Relaxed structures: LaAg4In

In LaAg4In, a fraction x of the Ag atoms was replaced by Au. Every composition used one cell of 6 atoms with 4 of these sites, and the atoms and the lattice relaxed.

LaAg3AuIn (R3m), relaxed in PBEsol:
{"group": "R3m", "cell": {"a": 5.551, "c": 13.768}, "sites": [["Ag", "9b", 0.0019, 0.5009, 0.1259], ["Au", "3a", 0, 0, 0.6261], ["In", "3a", 0, 0, 0.2473], ["La", "3a", 0, 0, 0.9987]]}

LaAg3AuIn (R3m), relaxed in HSE06:
{"group": "R3m", "cell": {"a": 5.634, "c": 13.976}, "sites": [["Ag", "9b", 0.0021, 0.501, 0.1259], ["Au", "3a", 0, 0, 0.6263], ["In", "3a", 0, 0, 0.2474], ["La", "3a", 0, 0, 0.9985]]}

LaAg2Au2In (Imm2), relaxed in PBEsol:
{"group": "Imm2", "cell": {"a": 5.531, "b": 5.62, "c": 7.898}, "sites": [["Ag", "4c", 0.2481, 0, 0.6227], ["Au", "4d", 0, 0.2501, 0.3734], ["In", "2b", 0, 0.5, 0.7553], ["La", "2a", 0, 0, 0.0026]]}

LaAg2Au2In (Imm2), relaxed in HSE06:
{"group": "Imm2", "cell": {"a": 5.605, "b": 5.69, "c": 8.009}, "sites": [["Ag", "4c", 0.2478, 0, 0.6227], ["Au", "4d", 0, 0.2503, 0.3733], ["In", "2b", 0, 0.5, 0.7548], ["La", "2a", 0, 0, 0.0031]]}

LaAgAu3In (R3m), relaxed in PBEsol:
{"group": "R3m", "cell": {"a": 5.607, "c": 13.565}, "sites": [["Ag", "3a", 0, 0, 0.6231], ["Au", "9b", 0.0005, 0.5002, 0.1242], ["In", "3a", 0, 0, 0.2528], ["La", "3a", 0, 0, 0.0014]]}

LaAgAu3In (R3m), relaxed in HSE06:
{"group": "R3m", "cell": {"a": 5.67, "c": 13.742}, "sites": [["Ag", "3a", 0, 0, 0.623], ["Au", "9b", 0.0005, 0.5002, 0.1243], ["In", "3a", 0, 0, 0.2524], ["La", "3a", 0, 0, 0.0016]]}
